Crystal record: Li5V6O12 (P-1)

The starting structure is that of Na5Ni6O12 (P-1), with Ni replaced by V, and Na replaced by Li.

Method
VASP relaxed the atoms and the lattice in PBE+U, with PBE PAW potentials (Li_sv, O, V_pv), a 520 eV cutoff, Gaussian smearing of 0.05 eV, U = 3.25 eV on V d and 4×4×4 k-points along the computed cell's own vectors. r2SCAN was run once at that geometry, with no U, from the same starting spins. The spins are collinear and spin–orbit coupling is left out, so no moment has an orbital part. An atom's moment is the part within a sphere round it, so the atoms' moments needn't add up to the cell's. In a test, such moments on V to Ni lay typically 0.2 to 0.4 μB from measured ordered moments. In a test, a search of spin orders like the one below ended with antiparallel spins for three in four known antiferromagnets, and with parallel ones for seven in eight ferromagnets.

Computing times, on virtual CPUs of a shared server
Method | k-points | Work | Runs | Total CPU time
PBE+U (VASP) | 4×4×4 | 1 cell of 23 atoms, relaxed | 14 | 17 h
r2SCAN (VASP) | 4×4×4 | 1 cell of 23 atoms, fixed geometry | 1 | 1.8 h
A total includes any relaxation, mostly from another method's geometry, and further runs for band edges, spin states, other properties or references, whose cells and meshes can differ.

The PBE+U formation energy is against the pure elements, each relaxed by the same method but with no U on V. It includes the fitted corrections of Wang et al. (2021) that the Materials Project uses: −0.687 eV for each O and −1.700 eV for each V. In a test on known compounds, such values lay typically 0.05 eV per atom from measured enthalpies, and over 0.18 in one case of ten. It doesn't show whether the crystal is stable against other compounds.

Structure
The crystal is triclinic (P-1). Its 23-atom cell in JSON:
{"lattice_angstrom": [[5.8976, 0.1036, -0.0766], [2.761, 6.0064, -0.3465], [1.5318, 1.8728, 6.3351]], "species": ["Li", "Li", "Li", "Li", "Li", "O", "O", "O", "O", "O", "O", "O", "O", "O", "O", "O", "O", "V", "V", "V", "V", "V", "V"], "fractional": [[0.3244, 0.1756, 0.8284], [0.5, 0.5, 0.5], [0.8339, 0.1785, 0.8162], [0.1661, 0.8215, 0.1838], [0.6756, 0.8244, 0.1716], [0.225, 0.9093, 0.8142], [0.3883, 0.2365, 0.4937], [0.1228, 0.7761, 0.5081], [0.7198, 0.9054, 0.8139], [0.5461, 0.5759, 0.1577], [0.2802, 0.0946, 0.1861], [0.8772, 0.2239, 0.4919], [0.6117, 0.7635, 0.5063], [0.4539, 0.4241, 0.8423], [0.0522, 0.5791, 0.1419], [0.775, 0.0907, 0.1858], [0.9478, 0.4209, 0.8581], [0.5899, 0.6618, 0.831], [0.0883, 0.6639, 0.826], [0.2535, 0.0112, 0.5014], [0.4101, 0.3382, 0.169], [0.7465, 0.9888, 0.4986], [0.9117, 0.3361, 0.174]]}

Spin moments in μB, in the same order of atoms:
PBE+U: 0.00 0.00 0.00 0.00 0.00 0.00 −0.03 −0.01 0.00 0.00 0.00 −0.01 −0.03 0.00 −0.01 0.00 −0.01 1.88 1.87 1.51 1.88 1.51 1.87
r2SCAN: 0.00 0.00 0.00 0.00 0.00 0.00 −0.01 0.00 0.00 0.01 0.00 0.00 −0.01 0.01 −0.01 0.00 −0.01 1.81 1.78 1.54 1.81 1.54 1.78

Results
Net spin moment of the 23-atom cell: PBE+U gives 11.00 μB, r2SCAN gives 11.00 μB
Formation energy: PBE+U gives −2.477 eV/atom
Volume: PBE+U gives 9.86 Å³ per atom

In PBE+U the state given has parallel spins, and a gap at the computed k-points. Its spins started with sizes of 3 μB on V. The crystal was first relaxed from a start with parallel spins, and two other patterns of signs were then tried at that geometry. The first state is the one given. The nearest other had antiparallel spins that cancel, and lay 29 meV per atom of V above it. An order that wasn't tried may lie lower. The relaxation kept the symmetry of the atoms and their starting spins. Any distortions of under 0.02 Å were then averaged out.